Relaxed structures: Ga3Al2P3As2

Shear strain was applied to Ga3Al2P3As2 between [0001] and [1-100]. The strain is the decrease of the right angle between them, in hundredths of a radian. Indices refer to the conventional cell of the ordered crystal (R3m). Only the atoms relaxed in the strained cells.

Ga3Al2P3As2 (R3m), relaxed in PBEsol (VASP):
{"group": "R3m", "cell": {"a": 3.916, "c": 47.94}, "sites": [["Al", "3a", 0, 0, 0.1978], ["Al", "3a", 0, 0, 0.7991], ["As", "3a", 0, 0, 0.5492], ["As", "3a", 0, 0, 0.9513], ["Ga", "3a", 0, 0, 0.0024], ["Ga", "3a", 0, 0, 0.4006], ["Ga", "3a", 0, 0, 0.6002], ["P", "3a", 0, 0, 0.1483], ["P", "3a", 0, 0, 0.3514], ["P", "3a", 0, 0, 0.7497]]}

Ga3Al2P3As2 (R3m), +1.5% shear strain between [0001] and [1-100], relaxed in PBEsol (VASP):
10
Lattice="0 -0.0001 3.9164 0.0254 3.3917 1.9583 -15.9907 -1.2508 -1.9589" pbc="T T T"
P -11.999 -0.095 0
Al -9.632 -0.074 -0.001
As -2.333 -0.019 0
P -15.108 1.018 1.959
Ga -12.75 1.036 1.958
As -5.624 1.084 1.957
Ga -3.18 1.112 1.958
Ga -15.85 2.149 3.917
P -8.854 2.187 3.915
Al -6.483 2.216 3.915

Ga3Al2P3As2 (R3m), +3% shear strain between [0001] and [1-100], relaxed in PBEsol (VASP):
10
Lattice="0 -0.0001 3.9164 0.0508 3.3917 1.9583 -15.9992 -1.3707 -1.9589" pbc="T T T"
P -11.999 -0.191 0
Al -9.632 -0.148 -0.001
As -2.333 -0.036 0
Ga -15.884 -1.356 1.958
P -15.099 0.904 1.958
Ga -12.742 0.941 1.959
As -5.616 1.038 1.957
Ga -3.172 1.097 1.958
P -8.837 2.112 3.916
Al -6.466 2.171 3.915

Ga3Al2P3As2 (R3m), +4.5% shear strain between [0001] and [1-100], relaxed in PBEsol (VASP):
10
Lattice="0 -0.0001 3.9164 0.0762 3.3917 1.9583 -16.0077 -1.4906 -1.9589" pbc="T T T"
P -11.999 -0.288 0
Al -9.632 -0.223 -0.001
As -2.332 -0.051 0
Ga -15.892 -1.467 1.958
P -15.09 0.793 1.958
Ga -12.733 0.845 1.959
As -5.607 0.991 1.957
Ga -3.163 1.083 1.958
P -8.82 2.036 3.916
Al -6.45 2.125 3.915
